Crystal record: LaCu2P2 (P4/nmm)

The starting structure is a calculated one from the Alexandria database (agm002232291).

Method
The geometry is from PBEsol (VASP, 500 eV cutoff) under symmetry constraints. Single-point runs followed with the hybrid HSE06 (VASP). Values from the machine-learned potential PET-OMat-S and r2SCAN (VASP) follow a separate relaxation.

Computing times, on virtual CPUs of a shared Intel Xeon server
Method | k-points | One run
PBEsol (VASP) | 7×7×3 | 94 s on 2 CPUs
r2SCAN (VASP) | 7×7×3 | 2.2 min on 8 CPUs
HSE06 (VASP) | 8×8×4 | 33 min on 16 CPUs
PET-OMat-S | n/a | under 1 s on 1 CPU
One run is the wall time to compute the 10-atom cell from scratch, at fixed geometry with those k-points, plus any analysis of its bands, orbitals and charges, which differs between methods. HSE06 (VASP) takes its exact exchange from every second k-point along each axis.

The formation energy's elemental references include orthorhombic P. HSE06 tends to make a metal's bands too wide and its moments too large, so a GGA is often nearer to measurement. The density of states is a broadened average over interpolated bands, and can be 20% or more from the value at the Fermi level itself.

Structure
The crystal is tetragonal (P4/nmm). Its primitive cell in fractional coordinates:
a, b, c = 4.186, 4.186, 9.246 Å; α, β, γ = 90°, 90°, 90°
P 0 0 0.5
P 0.5 0.5 0.5
P 0.5 0 0.8674
P 0 0.5 0.1326
Cu 0 0 0
Cu 0.5 0.5 0
Cu 0.5 0 0.6176
Cu 0 0.5 0.3824
La 0.5 0 0.2537
La 0 0.5 0.7463

Properties
Formation energy (eV/atom): PBEsol gives −0.786, PET-OMat-S gives −0.743, r2SCAN gives −0.812
Volume per atom (Å³): PBEsol gives 16.20, PET-OMat-S gives 16.78, r2SCAN gives 16.77
Bulk modulus (GPa): PET-OMat-S gives 105
Density of states at E_F (states/eV per atom): PBEsol gives 0.20, HSE06 gives 0.10, r2SCAN gives 0.16

It has no band gap in PBEsol. It has none in HSE06 either.

Stability
At 0 K, PET-OMat-S finds no imaginary vibration in a supercell of 40 atoms.